Relaxed structures: ScInGa2O6

In ScInGa2O6, one O atom in 18 (next to 1 Ga and 3 Sc) was replaced by F or P. All runs used one cell of 30 atoms, in which the atoms and the lattice relaxed.

ScInGa2O6 (P-3m1), relaxed in PBE (Quantum ESPRESSO):
{"group": "P-3m1", "cell": {"a": 3.346, "c": 12.013}, "sites": [["Ga", "2d", "1/3", "2/3", 0.7447], ["In", "1a", 0, 0, 0], ["O", "2c", 0, 0, 0.2571], ["O", "2d", "1/3", "2/3", 0.5809], ["O", "2d", "1/3", "2/3", 0.9104], ["Sc", "1b", 0, 0, 0.5]]}

F substituting for O (next to 1 Ga and 3 Sc) in ScInGa2O6 (P-3m1), 1 in 18, relaxed in PBE (Quantum ESPRESSO):
{"group": "P31m", "cell": {"a": 5.818, "c": 12.166}, "sites": [["F", "1a", 0, 0, 0.4265], ["Ga", "1a", 0, 0, 0.2388], ["Ga", "2b", "1/3", "2/3", 0.2576], ["Ga", "3c", 0, 0.3316, 0.7452], ["In", "3c", 0, 0.6625, 0.9979], ["O", "1a", 0, 0, 0.0826], ["O", "2b", "1/3", "2/3", 0.0921], ["O", "2b", "1/3", "2/3", 0.4238], ["O", "3c", 0, 0.3287, 0.5785], ["O", "3c", 0, 0.3324, 0.9069], ["O", "3c", 0, 0.6648, 0.7336], ["O", "3c", 0, 0.676, 0.2652], ["Sc", "3c", 0, 0.6486, 0.5077]]}

P substituting for O (next to 1 Ga and 3 Sc) in ScInGa2O6 (P-3m1), 1 in 18, spin-polarized, relaxed in PBE (Quantum ESPRESSO):
{"group": "P31m", "cell": {"a": 5.82, "c": 12.724}, "sites": [["Ga", "1a", 0, 0, 0.2238], ["Ga", "2b", "1/3", "2/3", 0.2826], ["Ga", "3c", 0, 0.3278, 0.7511], ["In", "3c", 0, 0.6584, 0.9929], ["O", "1a", 0, 0, 0.0789], ["O", "2b", "1/3", "2/3", 0.0654], ["O", "2b", "1/3", "2/3", 0.4376], ["O", "3c", 0, 0.3191, 0.9005], ["O", "3c", 0, 0.32, 0.5915], ["O", "3c", 0, 0.6253, 0.2443], ["O", "3c", 0, 0.6593, 0.7334], ["P", "1a", 0, 0, 0.3991], ["Sc", "3c", 0, 0.6457, 0.5285]]}
